Relaxed structures: CsH

One point defect at a time was put into CsH: H vacancy; Cs vacancy. The perfect cell has 32 atoms. Its lattice was held, and the atoms relaxed.

CsH (Pm-3m), relaxed in PBE (GPAW):
{"group": "Pm-3m", "cell": {"a": 3.848}, "sites": [["Cs", "1a", 0, 0, 0], ["H", "1b", 0.5, 0.5, 0.5]]}

A neutral H vacancy in CsH (Pm-3m), 32-atom cell, spin-polarized, relaxed in PBE (GPAW):
{"group": "Fm-3m", "cell": {"a": 15.393}, "sites": [["Cs", "32f", 0.1244, 0.1244, 0.1244], ["Cs", "32f", 0.1272, 0.1272, 0.3728], ["H", "4a", 0, 0, 0], ["H", "8c", 0.25, 0.25, 0.25], ["H", "24d", 0, 0.25, 0.25], ["H", "24e", 0, 0, 0.2491]]}
